Computed properties of Cs2UI6 (P-3m1)

Cs2UI6 was modelled from Cs2UCl6 (P-3m1) by replacing Cl by I.

How was it computed?
We optimised the atoms and lattice with plane-wave PBEsol in our DFT code, keeping the symmetry. We then ran the hybrid HSE06 (VASP) on the result.

Computing times, on virtual CPUs of a shared AMD EPYC server
Method | k-points | One run
PBEsol (our DFT code) | 5×5×5 | 78 s on 4 CPUs
r2SCAN+SOC (VASP) | 5×5×5 | not given
r2SCAN (VASP) | 5×5×5 | not given
v2-sregTM (VASP) | 5×5×5 | not given
HSEsol (our DFT code) | 3×3×3 | 5.2 min on 6 CPUs
HSE06 (VASP) | 3×3×3 | not given
One run is the wall time to compute the 9-atom cell from scratch, at fixed geometry with those k-points, plus any analysis of its bands, orbitals and charges, which differs between methods.

Spin-orbit coupling is left out of the properties listed below, though the crystal holds I. The formation energy's elemental references include the I2 molecule. In compounds of U, Np and Pu the orbital moment opposes the spin and is usually the larger, so a spin moment doesn't compare with a measured moment. A false metallic state tends to favour parallel spins. Real UO2, for one, is an antiferromagnet, and NpO2 and PuO2 have no ordered moment. Spin-orbit coupling is strong in a 5f shell, and a method leaves it out unless its name or settings say otherwise. Spin-orbit coupling splits 5f bands by about 1 eV, so the gaps, masses and densities of states of a method without it are rough. PBEsol: Without a Hubbard U, the 5f levels lie too near the Fermi level, and PBEsol's volumes for magnetic 5f compounds are typically 4 to 5% below the measured ones. HSE06: A partly filled 5f shell can settle in one of several states, which need not be the lowest, nor the same in every cell. The spins were started parallel, and another order may lie lower.

Where are the atoms?
The crystal is trigonal (P-3m1). Its primitive cell in extended XYZ format, in Å:
9
Lattice="8.2398 0 0 -4.1199 7.1359 0 0 0 6.8278" pbc="T T T"
I 6.133 1.217 5.121
I 4.12 4.703 5.121
I 2.107 1.217 5.121
I -2.013 5.919 1.707
I 0 2.433 1.707
I 2.013 5.919 1.707
Cs 4.12 2.379 1.614
Cs 0 4.757 5.214
U 0 0 0

What does the calculation predict?
Property | Method and value
Band gap (eV) | PBEsol gives 0.05, HSE06 gives 2.37
Formation energy (eV/atom) | PBEsol gives −1.351
Spin moment per atom (μB) | PBEsol gives 0.22, HSE06 gives 0.22
Volume per atom (Å³) | PBEsol gives 44.61

The PBEsol gap is so narrow that the bands may be crossed or inverted. The machine-learned potential PET-OMat-S disagrees on the volume per atom, giving 51.37 Å³. r2SCAN in the program VASP disagrees on the volume per atom, giving 48.03 Å³.

What is known of its stability?
At 0 K, the machine-learned potential PET-OMat-S finds almost no stiffness against one strain.